Relaxed structures: Mg3N2

In Mg3N2, one Mg atom in 24 was replaced by Cr or Ge. All runs used one cell of 40 atoms, in which the atoms and the lattice relaxed.

Mg3N2 (Ia-3), relaxed in HISS:
{"group": "Ia-3", "cell": {"a": 9.879}, "sites": [["Mg", "48e", 0.1112, 0.1519, 0.6178], ["N", "8b", 0.25, 0.25, 0.25], ["N", "24d", 0, 0.25, 0.4695]]}

Cr substituting for Mg in Mg3N2 (Ia-3), 1 in 24, spin-polarized, relaxed in HSE06:
40
Lattice="-4.9644 4.9358 4.9453 4.9519 -4.9591 4.9561 4.9832 4.9779 -4.9686" pbc="T T T"
N 2.497 2.498 -2.456
N 4.682 4.966 -2.484
Mg 6.083 1.516 -1.175
Mg 3.897 3.453 -1.172
Mg 1.497 1.203 -1.085
Mg 3.458 6.124 -1.135
N 7.451 0.312 -0.021
N 2.496 4.631 -0.029
N 4.977 2.475 0.302
N 0.008 7.437 0.289
Mg 3.458 1.169 1.087
Mg 1.101 3.438 1.122
Mg 1.511 6.117 1.078
Mg -1.106 1.498 1.173
Mg 1.163 -1.103 1.512
Mg 6.158 1.1 1.504
Mg 3.805 3.846 1.503
Mg -1.162 6.055 1.506
N 4.647 -0.008 2.478
N -2.482 2.48 2.475
N 2.486 2.47 2.461
N 0.312 4.947 2.455
N 2.492 7.426 2.452
Cr 6.203 -0.975 3.333
Mg 1.166 1.092 3.441
Mg -1.168 3.848 3.434
Mg 3.802 6.05 3.429
Mg 3.846 1.514 3.79
Mg 6.071 3.462 3.77
Mg 1.511 3.779 3.83
Mg 3.477 -1.184 3.871
N -0.004 2.466 4.639
N 4.929 -2.508 4.665
N -2.485 4.639 4.948
N 2.481 0.303 4.956
Mg 1.504 -1.178 6.051
Mg 1.089 1.501 6.12
Mg -1.125 3.408 6.109
Mg 3.443 3.795 6.052
N 0.294 -0.011 7.42

Cr substituting for Mg in Mg3N2 (Ia-3), 1 in 24, spin-polarized, relaxed in PBEsol:
40
Lattice="-4.9704 4.9412 4.9565 4.9498 -4.9668 4.9615 4.9979 4.9942 -4.9821" pbc="T T T"
N 2.48 2.531 -2.45
N 4.691 4.985 -2.494
Mg 6.09 1.53 -1.182
Mg 3.91 3.462 -1.18
Mg 3.45 6.135 -1.156
Mg 1.509 1.206 -1.081
N 2.474 4.62 -0.063
N 7.471 0.333 -0.038
N 4.984 2.479 0.31
N 0.008 7.461 0.3
Mg 3.468 1.168 1.086
Mg 1.098 3.443 1.12
Mg 1.512 6.13 1.065
Mg -1.092 1.515 1.166
Mg 1.162 -1.099 1.521
Mg 6.187 1.089 1.521
Mg 3.812 3.854 1.507
Mg -1.165 6.072 1.524
N 2.498 7.442 2.449
N 4.679 -0.031 2.504
N -2.479 2.492 2.474
N 2.495 2.472 2.46
N 0.323 4.958 2.455
Cr 6.183 -0.997 3.339
Mg 1.165 1.094 3.442
Mg -1.166 3.858 3.435
Mg 3.809 6.064 3.414
Mg 3.858 1.523 3.803
Mg 6.073 3.47 3.771
Mg 1.525 3.788 3.837
Mg 3.468 -1.183 3.882
N 4.942 -2.495 4.644
N -0.007 2.47 4.634
N 2.481 0.317 4.968
N -2.484 4.64 4.962
Mg 1.505 -1.179 6.057
Mg 1.073 1.516 6.133
Mg -1.121 3.396 6.122
Mg 3.431 3.82 6.064
N 0.294 -0.011 7.429

Cr substituting for Mg in Mg3N2 (Ia-3), 1 in 24, spin-polarized, relaxed in r2SCAN:
40
Lattice="-4.9688 4.9397 4.9506 4.9546 -4.9647 4.9614 4.9889 4.9848 -4.9756" pbc="T T T"
N 2.496 2.503 -2.453
N 4.689 4.974 -2.49
Mg 6.089 1.518 -1.176
Mg 3.902 3.458 -1.173
Mg 1.5 1.205 -1.085
Mg 3.453 6.128 -1.15
N 7.463 0.317 -0.029
N 2.494 4.63 -0.033
N 4.982 2.475 0.305
N 0.007 7.447 0.29
Mg 3.464 1.168 1.088
Mg 1.102 3.443 1.121
Mg 1.51 6.125 1.077
Mg -1.101 1.504 1.168
Mg 1.163 -1.103 1.514
Mg 6.175 1.091 1.514
Mg 3.81 3.846 1.505
Mg -1.163 6.062 1.509
N 4.65 -0.015 2.487
N -2.48 2.489 2.473
N 2.489 2.471 2.462
N 0.314 4.952 2.456
N 2.494 7.434 2.452
Cr 6.202 -0.978 3.334
Mg 1.165 1.094 3.446
Mg -1.168 3.852 3.438
Mg 3.805 6.057 3.425
Mg 3.848 1.516 3.796
Mg 6.075 3.467 3.772
Mg 1.515 3.783 3.832
Mg 3.477 -1.184 3.875
N -0.006 2.468 4.642
N 4.938 -2.504 4.661
N 2.482 0.306 4.963
N -2.487 4.642 4.954
Mg 1.505 -1.181 6.058
Mg 1.085 1.503 6.128
Mg -1.127 3.407 6.116
Mg 3.438 3.806 6.065
N 0.294 -0.012 7.428

Cr substituting for Mg in Mg3N2 (Ia-3), 1 in 24, spin-polarized, relaxed in HISS:
40
Lattice="-4.9469 4.9197 4.9267 4.9377 -4.9405 4.9383 4.9619 4.9554 -4.9475" pbc="T T T"
N 2.492 2.48 -2.45
N 4.663 4.943 -2.473
Mg 6.061 1.505 -1.169
Mg 3.88 3.44 -1.166
Mg 1.488 1.197 -1.083
Mg 3.451 6.101 -1.123
N 7.421 0.303 -0.014
N 2.492 4.62 -0.019
N 4.959 2.465 0.299
N 0.008 7.405 0.286
Mg 3.444 1.165 1.084
Mg 1.098 3.426 1.121
Mg 1.504 6.094 1.081
Mg -1.107 1.489 1.17
Mg 1.161 -1.101 1.504
Mg 6.128 1.101 1.493
Mg 3.79 3.831 1.496
Mg -1.158 6.032 1.496
N 0.307 4.929 2.448
N 2.481 7.397 2.447
N 4.626 -0.002 2.464
N -2.476 2.467 2.468
N 2.475 2.462 2.454
Cr 6.187 -0.971 3.325
Mg 1.163 1.09 3.431
Mg -1.166 3.833 3.425
Mg 3.787 6.027 3.425
Mg 3.83 1.505 3.774
Mg 6.051 3.449 3.759
Mg 1.501 3.764 3.816
Mg 3.467 -1.18 3.855
N -0.003 2.458 4.627
N 4.911 -2.502 4.656
N 2.473 0.299 4.937
N -2.477 4.625 4.928
Mg 1.499 -1.172 6.032
Mg 3.439 3.775 6.03
Mg 1.092 1.491 6.097
Mg -1.122 3.404 6.086
N 0.293 -0.01 7.395

Ge substituting for Mg in Mg3N2 (Ia-3), 1 in 24, relaxed in HSE06:
40
Lattice="-5.0079 5.0209 4.9054 5.0994 -5.0419 5.0182 4.8856 4.9194 -4.9264" pbc="T T T"
N 4.617 4.941 -2.48
N 2.518 2.389 -2.368
Mg 1.493 1.097 -1.099
Mg 6.092 1.42 -1.065
Mg 3.981 3.404 -1.127
Mg 3.372 6.084 -1.125
N 7.516 0.221 0.06
N 2.499 4.582 0.06
N -0.099 7.431 0.303
N 4.981 2.425 0.358
Mg 3.397 1.158 1.09
Mg -1.142 1.548 1.124
Mg 1.452 6.122 1.125
Mg 1.099 3.458 1.199
Mg 1.218 -1.119 1.519
Mg -1.226 6.046 1.485
Mg 3.807 3.783 1.576
Mg 6.124 0.886 1.691
N -2.491 2.506 2.444
N 4.379 0.049 2.452
N 2.435 2.501 2.504
N 0.268 4.953 2.474
N 2.416 7.403 2.493
Mg -1.201 3.871 3.436
Mg 3.763 6.037 3.411
Ge 6.471 -1.16 3.468
Mg 1.191 1.088 3.458
Mg 3.526 -1.155 3.846
Mg 3.82 1.501 3.811
Mg 6.093 3.344 3.844
Mg 1.492 3.783 3.874
N 5.179 -2.435 4.585
N -0.003 2.468 4.683
N -2.543 4.669 4.883
N 2.505 0.277 5.013
Mg 1.596 -1.241 6.093
Mg 1.128 1.457 6.144
Mg -1.131 3.499 6.106
Mg 3.484 3.757 6.105
N 0.37 -0.037 7.473

Ge substituting for Mg in Mg3N2 (Ia-3), 1 in 24, relaxed in PBEsol:
40
Lattice="-5.0097 5.0273 4.9403 5.0819 -5.0326 5.0179 4.9109 4.9336 -4.9455" pbc="T T T"
N 4.623 4.953 -2.484
N 7.438 2.408 -2.428
Mg 1.511 1.114 -1.104
Mg 6.089 1.444 -1.091
Mg 3.95 3.415 -1.128
Mg 3.382 6.105 -1.119
N 7.518 0.248 0.047
N 2.512 4.618 0.082
N -0.08 7.449 0.32
N 4.984 2.435 0.364
Mg 3.406 1.157 1.103
Mg -1.127 1.554 1.135
Mg 1.478 6.143 1.136
Mg 1.107 3.468 1.195
Mg 1.206 -1.113 1.529
Mg -1.213 6.049 1.502
Mg 3.816 3.81 1.589
Mg 6.144 0.942 1.654
N 4.439 0.03 2.475
N -2.492 2.514 2.46
N 2.45 2.496 2.512
N 0.287 4.966 2.49
N -2.49 7.416 2.533
Ge 6.401 -1.105 3.438
Mg 3.772 6.054 3.424
Mg 1.184 1.088 3.468
Mg -1.195 3.887 3.452
Mg 3.837 1.515 3.828
Mg 3.501 -1.16 3.863
Mg 6.098 3.375 3.854
Mg 1.507 3.797 3.888
N 5.153 -2.43 4.59
N -0.003 2.481 4.691
N -2.534 4.677 4.926
N 2.503 0.29 5.016
Mg 1.587 -1.22 6.107
Mg -1.129 3.491 6.134
Mg 3.473 3.779 6.124
Mg 1.124 1.48 6.163
N 0.366 -0.022 7.499

Ge substituting for Mg in Mg3N2 (Ia-3), 1 in 24, relaxed in r2SCAN:
40
Lattice="-5.0122 5.0255 4.916 5.1003 -5.044 5.0228 4.8958 4.9274 -4.9345" pbc="T T T"
N 4.623 4.947 -2.482
N 2.523 2.387 -2.379
Mg 1.495 1.104 -1.1
Mg 6.098 1.427 -1.071
Mg 3.978 3.411 -1.126
Mg 3.379 6.094 -1.125
N 7.521 0.226 0.058
N 2.511 4.597 0.071
N -0.094 7.441 0.305
N 4.986 2.43 0.359
Mg 3.403 1.159 1.093
Mg -1.14 1.55 1.128
Mg 1.46 6.133 1.129
Mg 1.103 3.465 1.195
Mg 1.217 -1.119 1.522
Mg -1.223 6.051 1.487
Mg 3.814 3.791 1.581
Mg 6.133 0.898 1.685
N 4.389 0.05 2.454
N -2.495 2.509 2.45
N 2.44 2.502 2.507
N 0.272 4.96 2.479
N 2.423 7.416 2.499
Mg -1.202 3.877 3.441
Mg 3.769 6.045 3.418
Ge 6.472 -1.146 3.46
Mg 1.191 1.089 3.464
Mg 3.826 1.505 3.817
Mg 6.1 3.356 3.849
Mg 3.532 -1.157 3.853
Mg 1.495 3.789 3.878
N 5.172 -2.445 4.599
N -0.003 2.472 4.688
N -2.543 4.675 4.895
N 2.508 0.28 5.017
Mg 1.596 -1.238 6.1
Mg -1.132 3.501 6.116
Mg 3.487 3.764 6.114
Mg 1.128 1.461 6.153
N 0.37 -0.034 7.484

Ge substituting for Mg in Mg3N2 (Ia-3), 1 in 24, relaxed in HISS:
40
Lattice="-4.9927 5.004 4.876 5.0928 -5.0311 5.0034 4.8596 4.8976 -4.9031" pbc="T T T"
N 4.6 4.92 -2.47
N 2.511 2.38 -2.343
Mg 6.075 1.404 -1.05
Mg 3.98 3.389 -1.122
Mg 3.357 6.056 -1.124
N 2.486 4.551 0.05
N 7.493 0.208 0.065
N -0.107 7.401 0.296
N 4.964 2.414 0.354
Mg 3.385 1.156 1.08
Mg -1.145 1.54 1.116
Mg 1.436 6.095 1.117
Mg 1.093 3.444 1.197
Mg 1.22 -1.119 1.509
Mg -1.228 6.026 1.474
Mg 3.791 3.761 1.565
Mg 6.099 0.854 1.706
N 4.338 0.058 2.435
N -2.483 2.496 2.431
N 2.421 2.495 2.493
N 0.26 4.932 2.46
N 2.401 7.366 2.478
Mg 1.191 1.084 3.445
Mg -1.201 3.852 3.421
Mg 3.747 6.011 3.395
Ge 6.481 -1.184 3.473
Mg 3.526 -1.148 3.827
Mg 3.801 1.49 3.793
Mg 6.073 3.321 3.828
Mg -3.511 6.09 3.781
Mg 1.481 3.766 3.855
N 5.18 -2.425 4.563
N -0.003 2.456 4.665
N -2.539 4.652 4.85
N 2.497 0.271 4.997
Mg 1.595 -1.246 6.07
Mg 1.127 1.442 6.118
Mg -1.13 3.492 6.077
Mg 3.478 3.736 6.08
N 0.371 -0.042 7.44
